Relaxed structures: Si3N4

The amount of C in Si3N4 was varied, by putting it in place of one N atom (site 1 of 2) in cells of 28 and 14 atoms. In each cell the atoms and the lattice relaxed.

C substituting for N (site 1 of 2) in Si3N4 (P63/m), 12.5% C, spin-polarized, relaxed in PBEsol (VASP):
{"group": "P-6", "cell": {"a": 7.763, "c": 2.884}, "sites": [["C", "1a", 0, 0, 0], ["N", "1f", "2/3", "1/3", 0.5], ["N", "3j", 0.0007, 0.6328, 0], ["N", "3k", 0.0407, 0.3476, 0.5], ["Si", "3j", 0.1097, 0.2716, 0], ["Si", "3k", 0.5099, 0.4347, 0.5]]}

C substituting for N (site 1 of 2) in Si3N4 (P63/m), 12.5% C, spin-polarized, relaxed in PBE (SIESTA):
{"group": "P-6", "cell": {"a": 7.822, "c": 2.908}, "sites": [["C", "1e", "2/3", "1/3", 0], ["N", "1d", "1/3", "2/3", 0.5], ["N", "3j", 0.0334, 0.7002, 0], ["N", "3k", 0.3187, 0.026, 0.5], ["Si", "3j", 0.395, 0.1708, 0], ["Si", "3k", 0.1759, 0.7674, 0.5]]}
